Magnetic moments of Li3Fe4CoO8 (P-1)

The starting structure is Materials Project mp-756592.

Method
VASP relaxed the atoms and the lattice in PBE+U, with PBE PAW potentials (Li_sv, O, Fe_pv, Co), a 520 eV cutoff, Gaussian smearing of 0.05 eV, U = 5.3 eV on Fe d, U = 3.32 eV on Co d and 5×5×5 k-points along the computed cell's own vectors. r2SCAN was run once at that geometry, with no U, from the same starting spins. The spins are collinear and spin–orbit coupling is left out, so no moment has an orbital part. An atom's moment is the part within a sphere round it, so the atoms' moments needn't add up to the cell's. In a test, such moments on V to Ni lay typically 0.2 to 0.4 μB from measured ordered moments. In a test, a search of spin orders like the one below ended with antiparallel spins for three in four known antiferromagnets, and with parallel ones for seven in eight ferromagnets.

Computing times, on virtual CPUs of a shared server
Method | k-points | Work | Runs | Total CPU time
PBE+U (VASP) | 5×5×5 | 1 cell of 16 atoms, relaxed | 18 | 28 h
r2SCAN (VASP) | 5×5×5 | 1 cell of 16 atoms, fixed geometry | 1 | 90 min
A total includes any relaxation, mostly from another method's geometry, and further runs for band edges, spin states, other properties or references, whose cells and meshes can differ.

The PBE+U formation energy is against the pure elements, each relaxed by the same method but with no U on Fe or Co. It includes the fitted corrections of Wang et al. (2021) that the Materials Project uses: −0.687 eV for each O, −2.256 eV for each Fe and −1.638 eV for each Co. In a test on known compounds, such values lay typically 0.05 eV per atom from measured enthalpies, and over 0.18 in one case of ten. It doesn't show whether the crystal is stable against other compounds.

Results
Property | Method and value
Net spin moment of the 16-atom cell | PBE+U gives 4.00 μB, r2SCAN gives 3.61 μB
Formation energy | PBE+U gives −1.809 eV/atom
Volume | PBE+U gives 9.53 Å³ per atom

In PBE+U the state given has antiparallel spins that don't cancel, and a gap at the computed k-points. Its spins started with sizes of 5 μB on Fe and 4 μB on Co. The crystal was first relaxed from a start with parallel spins, and two other patterns of signs were then tried at that geometry. The lower lay 231 meV per atom of Co or Fe below the first state, so it was relaxed in its turn and is the one given. The first had parallel spins, with a net moment of 22.00 μB for this cell. An order that wasn't tried may lie lower. The relaxation kept the symmetry of the atoms and their starting spins. Any distortions of under 0.02 Å were then averaged out. The crystal started in the space group C2/m and ended in P-1. That change may belong to this one state at 0 K, and need not be seen in a sample.

Structure
The crystal is triclinic, P-1 (No. 2), with a = 5.955 Å, b = 5.966 Å, c = 5.989 Å, α = 119.5°, β = 119.1°, γ = 90.9°. These and the sites are of the conventional cell, and the computed one has 16 atoms.

Element | Site | Position | Spin moment in PBE+U (μB) | Spin moment in r2SCAN (μB)
Li | 1h | 1/2, 1/2, 1/2 | 0.00 | 0.00
Li | 1d | 1/2, 0, 0 | 0.00 | 0.00
Li | 1f | 1/2, 0, 1/2 | 0.00 | 0.00
O | 2i | 0.2236, 0.7471, 0.4894 | 0.05 | 0.07
O | 2i | 0.2415, 0.2396, 0.9825 | 0.18 | 0.16
O | 2i | 0.7690, 0.2488, 0.0200 | 0.03 | 0.01
O | 2i | 0.2350, 0.2435, 0.4830 | 0.07 | 0.05
Fe | 1e | 1/2, 1/2, 0 | −3.68 | −3.74
Fe | 1a | 0, 0, 0 | 4.24 | 3.98
Fe | 1g | 0, 1/2, 1/2 | −4.26 | −4.02
Fe | 1b | 0, 0, 1/2 | 4.27 | 4.04
Co | 1c | 0, 1/2, 0 | 2.70 | 2.68